Relaxed structures: PbSnSe2

In PbSnSe2, one Se atom in 12 (next to 2 Pb and 4 Sn) was replaced by P, As or Bi. All runs used one cell of 24 atoms, in which the atoms and the lattice relaxed.

PbSnSe2 (P-1), relaxed in PBEsol:
{"group": "P-1", "cell": {"a": 4.25, "b": 7.374, "c": 11.237, "alpha": 109.01, "beta": 100.81, "gamma": 90.0}, "sites": [["Pb", "1d", 0.5, 0, 0], ["Pb", "2i", 0.3319, 0.4963, 0.6621], ["Se", "2i", 0.084, 0.2544, 0.1681], ["Se", "2i", 0.2521, 0.7674, 0.5049], ["Se", "2i", 0.4173, 0.2547, 0.8349], ["Sn", "1c", 0, 0.5, 0], ["Sn", "2i", 0.1657, 0.996, 0.3292]]}

P substituting for Se (next to 2 Pb and 4 Sn) in PbSnSe2 (P-1), 1 in 12, relaxed in PBEsol:
24
Lattice="0.0047 -8.4724 0.0428 2.4333 -4.2026 -6.8443 8.6048 -2.1577 6.9102" pbc="T T T"
Sn 5.192 -12.639 -4.512
Sn 5.228 -8.488 -4.471
Se 3.236 -10.559 -3.928
Se 3.222 -6.334 -3.94
Se 6.237 -8.48 -1.757
Se 6.244 -12.708 -1.736
Pb 4.163 -10.565 -1.101
Pb 4.197 -6.387 -1.091
Se 2.078 -8.466 -0.554
Se 2.071 -4.244 -0.583
Pb 0.02 -2.123 0.008
Se 8.972 -6.356 0.645
Se 8.976 -10.597 0.668
Pb 6.875 -4.23 1.181
Pb 6.927 -8.487 1.304
Se 4.825 -2.111 1.842
Se 4.821 -6.363 1.861
Sn 9.713 -10.509 3.536
Sn 9.718 -6.491 3.54
Se 7.814 -4.267 4.029
P 7.808 -8.502 4.055
Sn 5.889 -6.482 4.623
Sn 5.877 -2.06 4.587
Pb 8.58 -8.503 6.853

As substituting for Se (next to 2 Pb and 4 Sn) in PbSnSe2 (P-1), 1 in 12, relaxed in PBEsol:
24
Lattice="0.0042 -8.4885 0.0415 2.438 -4.2115 -6.859 8.6284 -2.1602 6.9261" pbc="T T T"
Sn 5.221 -12.675 -4.522
Sn 5.25 -8.495 -4.494
Se 3.238 -6.343 -3.956
Se 3.258 -10.583 -3.929
Se 6.232 -8.492 -1.769
Se 6.25 -12.735 -1.734
Pb 4.168 -10.593 -1.094
Pb 4.19 -6.39 -1.094
Se 2.079 -4.245 -0.581
Se 2.084 -8.488 -0.548
Pb 0.016 -2.125 0.007
Se 8.994 -6.366 0.648
Se 8.997 -10.616 0.669
Pb 6.897 -4.239 1.184
Pb 6.932 -8.501 1.268
Se 4.83 -2.12 1.845
Se 4.829 -6.369 1.857
Sn 9.781 -10.57 3.535
Sn 9.787 -6.461 3.535
Se 7.834 -4.274 4.04
As 7.83 -8.517 4.063
Sn 5.869 -6.458 4.643
Sn 5.861 -2.097 4.612
Pb 8.613 -8.518 6.903

Bi substituting for Se (next to 2 Pb and 4 Sn) in PbSnSe2 (P-1), 1 in 12, relaxed in PBEsol:
24
Lattice="0.0161 -8.5509 0.001 2.4579 -4.2793 -6.9377 8.7053 -2.1548 6.9833" pbc="T T T"
Pb 2.46 -10.683 -6.888
Sn 5.342 -12.841 -4.581
Sn 5.323 -8.561 -4.613
Se 3.379 -10.723 -3.982
Se 3.286 -6.42 -4.044
Sn 1.295 -4.228 -3.457
Sn 1.297 -8.599 -3.443
Sn 8.304 -10.685 -2.239
Sn 8.284 -6.442 -2.228
Se 6.201 -8.543 -1.885
Se 6.297 -12.832 -1.782
Pb 4.197 -10.687 -1.105
Pb 4.175 -6.417 -1.132
Se 2.106 -8.562 -0.588
Se 2.087 -4.256 -0.632
Pb 11.161 -8.572 0.055
Se 9.067 -10.708 0.61
Se 9.066 -6.432 0.615
Pb 6.948 -8.568 1.109
Pb 6.98 -4.296 1.213
Se 4.866 -6.417 1.813
Se 4.875 -2.177 1.851
Bi 7.922 -8.568 4.03
Se 7.905 -4.285 4.067
